Relaxed structures: C2H6Zn

Hydrostatic pressure was applied to C2H6Zn. The atoms and the lattice relaxed at each pressure.

C2H6Zn (P21/c), relaxed in r2SCAN+D3(BJ):
{"group": "P2_1/c", "cell": {"a": 6.905, "b": 7.055, "c": 7.87, "beta": 119.6}, "sites": [["C", "4e", 0.0651, 0.5992, 0.3224], ["C", "4e", 0.4343, 0.1931, 0.651], ["H", "4e", 0.0825, 0.7273, 0.4068], ["H", "4e", 0.1074, 0.6361, 0.2097], ["H", "4e", 0.1094, 0.0548, 0.2515], ["H", "4e", 0.3292, 0.0723, 0.6386], ["H", "4e", 0.4434, 0.6447, 0.8889], ["H", "4e", 0.4764, 0.739, 0.6966], ["Zn", "4e", 0.2517, 0.104, 0.9854]]}

C2H6Zn (P21/c), relaxed in rVV10:
{"group": "P2_1/c", "cell": {"a": 7.005, "b": 7.146, "c": 7.933, "beta": 119.24}, "sites": [["C", "4e", 0.0709, 0.5962, 0.3224], ["C", "4e", 0.4368, 0.1892, 0.6486], ["H", "4e", 0.0899, 0.723, 0.4079], ["H", "4e", 0.1014, 0.0519, 0.2491], ["H", "4e", 0.1131, 0.6321, 0.2098], ["H", "4e", 0.3326, 0.0693, 0.6364], ["H", "4e", 0.4431, 0.6426, 0.8937], ["H", "4e", 0.4745, 0.7349, 0.6999], ["Zn", "4e", 0.2558, 0.1071, 0.9848]]}

C2H6Zn (P21/c), at 0.5 GPa, relaxed in r2SCAN+D3(BJ):
{"group": "P2_1/c", "cell": {"a": 6.76, "b": 6.945, "c": 7.73, "beta": 119.0}, "sites": [["C", "4e", 0.0635, 0.6048, 0.3204], ["C", "4e", 0.4365, 0.1922, 0.6517], ["H", "4e", 0.081, 0.7357, 0.405], ["H", "4e", 0.1066, 0.6411, 0.2052], ["H", "4e", 0.1137, 0.0596, 0.2529], ["H", "4e", 0.3282, 0.0708, 0.64], ["H", "4e", 0.4397, 0.6413, 0.8899], ["H", "4e", 0.4726, 0.739, 0.6942], ["Zn", "4e", 0.2527, 0.1012, 0.985]]}

C2H6Zn (P21/c), at 0.5 GPa, relaxed in rVV10:
{"group": "P2_1/c", "cell": {"a": 6.858, "b": 7.038, "c": 7.807, "beta": 118.74}, "sites": [["C", "4e", 0.0693, 0.6027, 0.3205], ["C", "4e", 0.4383, 0.1886, 0.6487], ["H", "4e", 0.0895, 0.7322, 0.4062], ["H", "4e", 0.1059, 0.0579, 0.2495], ["H", "4e", 0.1112, 0.6374, 0.2047], ["H", "4e", 0.3303, 0.0685, 0.6369], ["H", "4e", 0.4403, 0.639, 0.8951], ["H", "4e", 0.4712, 0.7351, 0.6983], ["Zn", "4e", 0.2569, 0.1037, 0.9841]]}

C2H6Zn (P21/c), at 1 GPa, relaxed in r2SCAN+D3(BJ):
{"group": "P2_1/c", "cell": {"a": 6.654, "b": 6.877, "c": 7.621, "beta": 118.63}, "sites": [["C", "4e", 0.0615, 0.6077, 0.3182], ["C", "4e", 0.439, 0.1917, 0.6525], ["H", "4e", 0.0793, 0.7406, 0.4029], ["H", "4e", 0.1043, 0.6433, 0.2003], ["H", "4e", 0.1177, 0.0617, 0.2541], ["H", "4e", 0.3282, 0.0699, 0.6413], ["H", "4e", 0.4361, 0.6389, 0.8902], ["H", "4e", 0.469, 0.7391, 0.6919], ["Zn", "4e", 0.2538, 0.0997, 0.9843]]}

C2H6Zn (P21/c), at 1 GPa, relaxed in rVV10:
{"group": "P2_1/c", "cell": {"a": 6.753, "b": 6.965, "c": 7.699, "beta": 118.36}, "sites": [["C", "4e", 0.067, 0.6055, 0.3184], ["C", "4e", 0.441, 0.188, 0.6492], ["H", "4e", 0.0871, 0.7369, 0.4044], ["H", "4e", 0.1085, 0.6401, 0.2002], ["H", "4e", 0.1101, 0.0596, 0.2507], ["H", "4e", 0.3307, 0.0672, 0.6374], ["H", "4e", 0.4361, 0.6373, 0.8954], ["H", "4e", 0.468, 0.735, 0.6963], ["Zn", "4e", 0.2579, 0.1021, 0.9834]]}

C2H6Zn (P21/c), at 2 GPa, relaxed in r2SCAN+D3(BJ):
{"group": "P2_1/c", "cell": {"a": 6.491, "b": 6.749, "c": 7.504, "beta": 118.22}, "sites": [["C", "4e", 0.0591, 0.6188, 0.316], ["C", "4e", 0.4391, 0.1931, 0.6527], ["H", "4e", 0.0775, 0.7448, 0.9002], ["H", "4e", 0.104, 0.6527, 0.1964], ["H", "4e", 0.124, 0.0727, 0.2566], ["H", "4e", 0.3213, 0.0732, 0.6428], ["H", "4e", 0.4365, 0.6339, 0.8924], ["H", "4e", 0.4645, 0.7416, 0.6903], ["Zn", "4e", 0.2544, 0.0925, 0.9838]]}

C2H6Zn (P21/c), at 2 GPa, relaxed in rVV10 (doubtful: it relaxed to a cell whose proportions differ from the given one's by over 8%):
{"group": "P2_1/c", "cell": {"a": 6.653, "b": 7.137, "c": 7.198, "beta": 118.23}, "sites": [["C", "4e", 0.0445, 0.0814, 0.7917], ["C", "4e", 0.4731, 0.7035, 0.1542], ["H", "4e", 0.0664, 0.1081, 0.652], ["H", "4e", 0.0683, 0.2143, 0.8766], ["H", "4e", 0.1302, 0.5304, 0.7624], ["H", "4e", 0.3745, 0.5906, 0.1771], ["H", "4e", 0.4037, 0.2411, 0.6919], ["H", "4e", 0.4337, 0.1422, 0.4222], ["Zn", "4e", 0.2615, 0.6056, 0.4748]]}
